Cubic RbKPtCl6 from first principles

RbKPtCl6 was built from K2PtCl6 (Fm-3m) by replacing 50% of the K by Rb in an ordered pattern.

Structure relaxed by PBEsol in the program VASP. Also run on that structure: the hybrid HSE06@PBE (GPAW) and SCAN (GPAW). Relaxed separately: the machine-learned potential PET-OMat-S.

Computing times, on virtual CPUs of a shared server
Method | k-points | One run
PBEsol (VASP) | 5×5×5 | not given
SCAN (GPAW) | 5×5×5 | 5.3 min on 2 CPUs
HSE06@PBE (GPAW) | 3×3×3 | 95 s on 2 CPUs
PET-OMat-S | n/a | under 1 s on 1 CPU
One run is the wall time to compute the 9-atom cell from scratch, at fixed geometry with those k-points, plus any analysis of its bands, orbitals and charges, which differs between methods.

The HSE06@PBE k-mesh misses a band edge, which was reached by a step of 0.35 eV along the PBEsol bands. Spin-orbit coupling is left out of the properties listed below, though the crystal holds Pt.

{"space_group": "F-43m (No. 216)", "abc_angstrom": [9.8, 9.8, 9.8], "angles": [90, 90, 90], "sites": [["Cl", "24f", 0, 0, 0.2365], ["Rb", "4d", 0.25, 0.25, 0.75], ["K", "4c", 0.25, 0.25, 0.25], ["Pt", "4a", 0, 0, 0]]}

Pt has 6 Cl at 2.32 Å.

Property | Method and value
Band gap (eV) | PBEsol gives 1.75, HSE06@PBE gives 3.20, SCAN gives 2.25
Formation energy (eV/atom) | PBEsol gives −1.292, PET-OMat-S gives −1.418
Volume per atom (Å³) | PBEsol gives 26.14, PET-OMat-S gives 28.72
Mean static permittivity | PBEsol gives 7.7
Bulk modulus (GPa) | PBEsol gives 15, PET-OMat-S gives 11
Harmonic-mean electron mass (m_e) | PBEsol gives 0.658, SCAN gives 0.677
Harmonic-mean hole mass (m_e) | PBEsol gives 2.46, SCAN gives 2.64
Mean electronic permittivity | PBEsol gives 3.40

In PBEsol the gap is direct; the valence edge is mainly Pt d and Cl p; the conduction edge is mainly Pt d and Cl p.

At 0 K, PBEsol finds no imaginary vibration at the zone centre, though PET-OMat-S finds a vibration that is very soft or unstable.